Relaxed structures: Mg3Y3PtCuZn

One point defect at a time was put into Mg3Y3PtCuZn: Pt-on-Mg antisite; Mg interstitial. The perfect cell has 27 atoms. Its lattice was held, and the atoms relaxed.

Mg3Y3PtCuZn (P3), relaxed in r2SCAN+SOC:
{"group": "P3", "cell": {"a": 7.567, "c": 3.945}, "sites": [["Cu", "1b", "1/3", "2/3", 0], ["Mg", "3d", 0.09, 0.664, 0.5], ["Pt", "1a", 0, 0, 0.4997], ["Y", "3d", 0.3172, 0.0717, 0.0001], ["Zn", "1c", "2/3", "1/3", 0.4998]]}

A neutral Pt-on-Mg antisite in Mg3Y3PtCuZn (P3), 27-atom cell, relaxed in r2SCAN:
27
Lattice="7.5632 0 3.9545 -3.7816 6.5499 3.9545 -3.7816 -6.5499 3.9545" pbc="T T T"
Pt 0.023 0.004 1.953
Y -0.676 -2.047 3.929
Y -1.479 1.749 3.881
Cu -0.01 4.354 3.946
Cu 3.803 -2.175 3.957
Y 2.103 0.503 3.951
Zn -0.03 -4.374 5.869
Mg -2.859 -3.729 5.906
Mg 4.722 -3.742 5.933
Pt -5.632 -2.37 5.949
Mg 1.949 -2.192 5.852
Mg -2.869 -0.626 5.935
Mg 4.699 -0.593 5.921
Pt 0.013 -0.012 5.935
Zn -3.793 2.177 5.931
Mg 0.907 5.959 5.941
Zn 3.741 2.161 5.983
Mg 0.943 2.784 5.959
Mg -1.813 4.355 5.997
Y -5.433 0.33 7.81
Y 3.274 4.47 7.825
Cu 3.72 -2.163 7.924
Y -1.488 1.61 7.881
Y 2.274 -4.791 8.002
Y -0.516 -2.106 8.023
Y 2.115 0.328 8.008
Pt -0.123 0.136 9.912

A neutral Pt-on-Mg antisite in Mg3Y3PtCuZn (P3), 27-atom cell, relaxed in PBEsol:
27
Lattice="7.5007 0 3.9122 -3.7503 6.4958 3.9122 -3.7503 -6.4958 3.9122" pbc="T T T"
Pt 0.023 0.005 1.93
Y -1.458 1.737 3.837
Cu 3.768 -2.158 3.915
Y -0.675 -2.025 3.887
Y 2.089 0.491 3.909
Cu -0.008 4.316 3.902
Zn -0.031 -4.337 5.803
Mg -2.828 -3.71 5.838
Mg 1.918 -2.175 5.794
Mg 4.69 -3.722 5.874
Pt -5.61 -2.326 5.885
Mg -2.838 -0.606 5.87
Mg 4.664 -0.575 5.859
Pt 0.011 -0.007 5.87
Zn 3.716 2.147 5.919
Zn -3.761 2.158 5.871
Mg 0.942 2.749 5.896
Mg -1.812 4.316 5.927
Mg 0.903 5.922 5.877
Y -5.385 0.312 7.723
Y 3.236 4.432 7.746
Cu 3.69 -2.145 7.84
Y -1.468 1.602 7.801
Y 2.259 -4.748 7.916
Y -0.521 -2.086 7.934
Y 2.096 0.316 7.925
Pt -0.11 0.118 9.808

A neutral Pt-on-Mg antisite in Mg3Y3PtCuZn (P3), 27-atom cell, relaxed in r2SCAN+SOC:
27
Lattice="7.567 0 3.9451 -3.7835 6.5532 3.9451 -3.7835 -6.5532 3.9451" pbc="T T T"
Pt 0.025 0.002 1.95
Cu 3.805 -2.174 3.947
Y -0.677 -2.044 3.92
Y 2.105 0.503 3.943
Y -1.475 1.743 3.874
Cu -0.018 4.356 3.935
Mg 1.946 -2.19 5.837
Zn -0.03 -4.375 5.853
Mg -2.866 -3.736 5.892
Mg 4.722 -3.749 5.92
Pt -5.635 -2.366 5.934
Mg -2.868 -0.623 5.921
Mg 4.705 -0.593 5.908
Pt 0.014 -0.012 5.922
Zn -3.795 2.178 5.92
Mg 0.945 2.782 5.945
Mg 0.912 5.964 5.925
Zn 3.75 2.169 5.966
Mg -1.818 4.359 5.985
Y -5.441 0.327 7.791
Y 3.278 4.476 7.808
Cu 3.716 -2.164 7.908
Y -1.488 1.61 7.862
Y 2.279 -4.801 7.981
Y -0.515 -2.102 8
Y 2.114 0.329 7.989
Pt -0.121 0.131 9.886

A neutral Mg interstitial in Mg3Y3PtCuZn (P3), 27-atom cell, relaxed in r2SCAN:
{"group": "R3", "cell": {"a": 13.1, "c": 11.864}, "sites": [["Cu", "9b", 0.0035, 0.6767, 0.6632], ["Mg", "3a", 0, 0, 0.101], ["Mg", "9b", 0.0746, 0.8294, 0.8339], ["Mg", "9b", 0.0749, 0.8329, 0.4849], ["Mg", "9b", 0.0775, 0.8308, 0.1723], ["Pt", "9b", 0.0002, 0.3328, 0.4953], ["Y", "9b", 0.1734, 0.4373, 0.9972], ["Y", "9b", 0.1802, 0.4384, 0.6545], ["Y", "9b", 0.1942, 0.4707, 0.3327], ["Zn", "3a", 0, 0, 0.3039], ["Zn", "3a", 0, 0, 0.5048], ["Zn", "3a", 0, 0, 0.8549]]}

A neutral Mg interstitial in Mg3Y3PtCuZn (P3), 27-atom cell, relaxed in PBEsol:
{"group": "R3", "cell": {"a": 12.992, "c": 11.737}, "sites": [["Cu", "9b", 0.0036, 0.6766, 0.6638], ["Mg", "3a", 0, 0, 0.0939], ["Mg", "9b", 0.0749, 0.8314, 0.835], ["Mg", "9b", 0.0756, 0.8339, 0.4852], ["Mg", "9b", 0.0778, 0.8328, 0.1731], ["Pt", "9b", 0.0002, 0.3339, 0.1627], ["Y", "9b", 0.1743, 0.4369, 0.9986], ["Y", "9b", 0.1793, 0.4364, 0.6554], ["Y", "9b", 0.1946, 0.4702, 0.3324], ["Zn", "3a", 0, 0, 0.2982], ["Zn", "3a", 0, 0, 0.5029], ["Zn", "3a", 0, 0, 0.8528]]}

A neutral Mg interstitial in Mg3Y3PtCuZn (P3), 27-atom cell, relaxed in r2SCAN+SOC:
{"group": "R3", "cell": {"a": 13.106, "c": 11.835}, "sites": [["Cu", "9b", 0.0036, 0.6769, 0.9967], ["Mg", "3a", 0, 0, 0.4329], ["Mg", "9b", 0.0746, 0.8299, 0.1677], ["Mg", "9b", 0.0752, 0.8331, 0.8182], ["Mg", "9b", 0.0778, 0.8311, 0.5056], ["Pt", "9b", 0.0004, 0.3328, 0.8288], ["Y", "9b", 0.1735, 0.4375, 0.3306], ["Y", "9b", 0.1798, 0.438, 0.9883], ["Y", "9b", 0.194, 0.4707, 0.666], ["Zn", "3a", 0, 0, 0.1883], ["Zn", "3a", 0, 0, 0.6359], ["Zn", "3a", 0, 0, 0.8374]]}
